Relaxed structures: Sc6SiS5

In Sc6SiS5, one Si atom in 4 was replaced by Ge or In. All runs used one cell of 48 atoms, in which the atoms and the lattice relaxed.

Ge substituting for Si in Sc6SiS5 (C2/m), 1 in 4, relaxed in r2SCAN:
{"group": "C2/m", "cell": {"a": 16.219, "b": 11.16, "c": 12.352, "beta": 128.46}, "sites": [["Ge", "2a", 0, 0, 0], ["S", "4g", 0, 0.3331, 0], ["S", "4h", 0, 0.1666, 0.5], ["S", "4i", 0.1244, 0.5, 0.8747], ["S", "4i", 0.1248, 0, 0.3747], ["S", "8j", 0.1248, 0.168, 0.875], ["S", "8j", 0.1253, 0.3322, 0.3756], ["S", "8j", 0.2497, 0.1664, 0.2497], ["Sc", "4i", 0.0654, 0, 0.6882], ["Sc", "4i", 0.0654, 0.5, 0.1881], ["Sc", "4i", 0.1843, 0.5, 0.5615], ["Sc", "4i", 0.1866, 0, 0.0622], ["Sc", "8j", 0.0614, 0.3359, 0.6849], ["Sc", "8j", 0.0619, 0.1661, 0.187], ["Sc", "8j", 0.1885, 0.1638, 0.5653], ["Sc", "8j", 0.1888, 0.3361, 0.0652], ["Si", "2d", 0, 0.5, 0.5], ["Si", "4i", 0.25, 0.5, 0.25]]}

Ge substituting for Si in Sc6SiS5 (C2/m), 1 in 4, relaxed in PBEsol:
{"group": "C2/m", "cell": {"a": 16.009, "b": 11.016, "c": 12.192, "beta": 128.45}, "sites": [["Ge", "2a", 0, 0, 0], ["S", "4g", 0, 0.3331, 0], ["S", "4h", 0, 0.1668, 0.5], ["S", "4i", 0.1243, 0.5, 0.8746], ["S", "4i", 0.1249, 0, 0.3747], ["S", "8j", 0.1249, 0.167, 0.875], ["S", "8j", 0.1253, 0.3333, 0.3757], ["S", "8j", 0.2498, "1/6", 0.2497], ["Sc", "4i", 0.0633, 0, 0.6872], ["Sc", "4i", 0.0634, 0.5, 0.1872], ["Sc", "4i", 0.1865, 0.5, 0.5626], ["Sc", "4i", 0.1884, 0, 0.063], ["Sc", "8j", 0.0622, 0.3341, 0.6869], ["Sc", "8j", 0.0626, 0.1676, 0.1886], ["Sc", "8j", 0.1878, 0.1657, 0.5632], ["Sc", "8j", 0.188, 0.3343, 0.0631], ["Si", "2d", 0, 0.5, 0.5], ["Si", "4i", 0.25, 0, 0.75]]}

In substituting for Si in Sc6SiS5 (C2/m), 1 in 4, relaxed in r2SCAN:
{"group": "C2/m", "cell": {"a": 16.262, "b": 11.19, "c": 12.381, "beta": 128.45}, "sites": [["In", "2a", 0, 0, 0], ["S", "4g", 0, 0.3332, 0], ["S", "4h", 0, 0.1664, 0.5], ["S", "4i", 0.1216, 0.5, 0.8734], ["S", "4i", 0.1247, 0, 0.3749], ["S", "8j", 0.1248, 0.1684, 0.8746], ["S", "8j", 0.1264, 0.3343, 0.3787], ["S", "8j", 0.2497, 0.1667, 0.2493], ["Sc", "4i", 0.0653, 0, 0.6882], ["Sc", "4i", 0.0657, 0.5, 0.1872], ["Sc", "4i", 0.1847, 0.5, 0.5631], ["Sc", "4i", 0.1946, 0, 0.0641], ["Sc", "8j", 0.0619, 0.3355, 0.6849], ["Sc", "8j", 0.0645, 0.1734, 0.1948], ["Sc", "8j", 0.1883, 0.1633, 0.5656], ["Sc", "8j", 0.189, 0.336, 0.0653], ["Si", "2d", 0, 0.5, 0.5], ["Si", "4i", 0.2498, 0, 0.7504]]}

In substituting for Si in Sc6SiS5 (C2/m), 1 in 4, relaxed in PBEsol:
{"group": "C2/m", "cell": {"a": 16.048, "b": 11.042, "c": 12.214, "beta": 128.42}, "sites": [["In", "2a", 0, 0, 0], ["S", "4g", 0, 0.3329, 0], ["S", "4h", 0, 0.1665, 0.5], ["S", "4i", 0.1212, 0.5, 0.8732], ["S", "4i", 0.1247, 0, 0.3746], ["S", "8j", 0.1246, 0.1672, 0.8748], ["S", "8j", 0.1264, 0.3358, 0.3791], ["S", "8j", 0.2495, 0.167, 0.249], ["Sc", "4i", 0.0632, 0, 0.6873], ["Sc", "4i", 0.064, 0.5, 0.1863], ["Sc", "4i", 0.1873, 0.5, 0.5649], ["Sc", "4i", 0.1966, 0, 0.0648], ["Sc", "8j", 0.0628, 0.3335, 0.6871], ["Sc", "8j", 0.0654, 0.1754, 0.1967], ["Sc", "8j", 0.1877, 0.1653, 0.5636], ["Sc", "8j", 0.1883, 0.3344, 0.0631], ["Si", "2d", 0, 0.5, 0.5], ["Si", "4i", 0.2496, 0, 0.7502]]}
